Relaxed structures: Rh7Sn

In Rh7Sn, one Sn atom in 4 was replaced by Si, Ge or Pb. All runs used one cell of 32 atoms, in which the atoms and the lattice relaxed.

Si substituting for Sn in Rh7Sn (Fm-3m), 1 in 4, relaxed in r2SCAN:
{"group": "Pm-3m", "cell": {"a": 7.678}, "sites": [["Rh", "1a", 0, 0, 0], ["Rh", "3c", 0, 0.5, 0.5], ["Rh", "12i", 0, 0.2507, 0.2507], ["Rh", "12j", 0.2563, 0.2563, 0.5], ["Si", "1b", 0.5, 0.5, 0.5], ["Sn", "3d", 0, 0, 0.5]]}

Si substituting for Sn in Rh7Sn (Fm-3m), 1 in 4, relaxed in PBEsol:
{"group": "Pm-3m", "cell": {"a": 7.64}, "sites": [["Rh", "1a", 0, 0, 0], ["Rh", "3c", 0, 0.5, 0.5], ["Rh", "12i", 0, 0.2506, 0.2506], ["Rh", "12j", 0.256, 0.256, 0.5], ["Si", "1b", 0.5, 0.5, 0.5], ["Sn", "3d", 0, 0, 0.5]]}

Si substituting for Sn in Rh7Sn (Fm-3m), 1 in 4, relaxed in r2SCAN+SOC:
{"group": "Pm-3m", "cell": {"a": 7.679}, "sites": [["Rh", "1a", 0, 0, 0], ["Rh", "3c", 0, 0.5, 0.5], ["Rh", "12i", 0, 0.2507, 0.2507], ["Rh", "12j", 0.2561, 0.2561, 0.5], ["Si", "1b", 0.5, 0.5, 0.5], ["Sn", "3d", 0, 0, 0.5]]}

Si substituting for Sn in Rh7Sn (Fm-3m), 1 in 4, relaxed in HSE06:
{"group": "Pm-3m", "cell": {"a": 7.638}, "sites": [["Rh", "1a", 0, 0, 0], ["Rh", "3c", 0, 0.5, 0.5], ["Rh", "12i", 0, 0.2506, 0.2506], ["Rh", "12j", 0.2563, 0.2563, 0.5], ["Si", "1b", 0.5, 0.5, 0.5], ["Sn", "3d", 0, 0, 0.5]]}

Ge substituting for Sn in Rh7Sn (Fm-3m), 1 in 4, relaxed in r2SCAN:
{"group": "Pm-3m", "cell": {"a": 7.69}, "sites": [["Ge", "1b", 0.5, 0.5, 0.5], ["Rh", "1a", 0, 0, 0], ["Rh", "3c", 0, 0.5, 0.5], ["Rh", "12i", 0, 0.2503, 0.2503], ["Rh", "12j", 0.254, 0.254, 0.5], ["Sn", "3d", 0, 0, 0.5]]}

Ge substituting for Sn in Rh7Sn (Fm-3m), 1 in 4, relaxed in PBEsol:
{"group": "Pm-3m", "cell": {"a": 7.651}, "sites": [["Ge", "1b", 0.5, 0.5, 0.5], ["Rh", "1a", 0, 0, 0], ["Rh", "3c", 0, 0.5, 0.5], ["Rh", "12i", 0, 0.2503, 0.2503], ["Rh", "12j", 0.2539, 0.2539, 0.5], ["Sn", "3d", 0, 0, 0.5]]}

Ge substituting for Sn in Rh7Sn (Fm-3m), 1 in 4, relaxed in r2SCAN+SOC:
{"group": "Pm-3m", "cell": {"a": 7.691}, "sites": [["Ge", "1b", 0.5, 0.5, 0.5], ["Rh", "1a", 0, 0, 0], ["Rh", "3c", 0, 0.5, 0.5], ["Rh", "12i", 0, 0.2504, 0.2504], ["Rh", "12j", 0.2539, 0.2539, 0.5], ["Sn", "3d", 0, 0, 0.5]]}

Ge substituting for Sn in Rh7Sn (Fm-3m), 1 in 4, relaxed in HSE06:
{"group": "Pm-3m", "cell": {"a": 7.649}, "sites": [["Ge", "1b", 0.5, 0.5, 0.5], ["Rh", "1a", 0, 0, 0], ["Rh", "3c", 0, 0.5, 0.5], ["Rh", "12i", 0, 0.2503, 0.2503], ["Rh", "12j", 0.254, 0.254, 0.5], ["Sn", "3d", 0, 0, 0.5]]}

Pb substituting for Sn in Rh7Sn (Fm-3m), 1 in 4, relaxed in r2SCAN:
{"group": "Pm-3m", "cell": {"a": 7.734}, "sites": [["Pb", "1b", 0.5, 0.5, 0.5], ["Rh", "1a", 0, 0, 0], ["Rh", "3c", 0, 0.5, 0.5], ["Rh", "12i", 0, 0.2495, 0.2495], ["Rh", "12j", 0.2474, 0.2474, 0.5], ["Sn", "3d", 0, 0, 0.5]]}

Pb substituting for Sn in Rh7Sn (Fm-3m), 1 in 4, relaxed in PBEsol:
{"group": "Pm-3m", "cell": {"a": 7.694}, "sites": [["Pb", "1b", 0.5, 0.5, 0.5], ["Rh", "1a", 0, 0, 0], ["Rh", "3c", 0, 0.5, 0.5], ["Rh", "12i", 0, 0.2496, 0.2496], ["Rh", "12j", 0.2476, 0.2476, 0.5], ["Sn", "3d", 0, 0, 0.5]]}

Pb substituting for Sn in Rh7Sn (Fm-3m), 1 in 4, relaxed in r2SCAN+SOC:
{"group": "Pm-3m", "cell": {"a": 7.734}, "sites": [["Pb", "1b", 0.5, 0.5, 0.5], ["Rh", "1a", 0, 0, 0], ["Rh", "3c", 0, 0.5, 0.5], ["Rh", "12i", 0, 0.2496, 0.2496], ["Rh", "12j", 0.2476, 0.2476, 0.5], ["Sn", "3d", 0, 0, 0.5]]}

Pb substituting for Sn in Rh7Sn (Fm-3m), 1 in 4, relaxed in HSE06:
{"group": "Pm-3m", "cell": {"a": 7.693}, "sites": [["Pb", "1b", 0.5, 0.5, 0.5], ["Rh", "1a", 0, 0, 0], ["Rh", "3c", 0, 0.5, 0.5], ["Rh", "12i", 0, 0.2495, 0.2495], ["Rh", "12j", 0.2475, 0.2475, 0.5], ["Sn", "3d", 0, 0, 0.5]]}
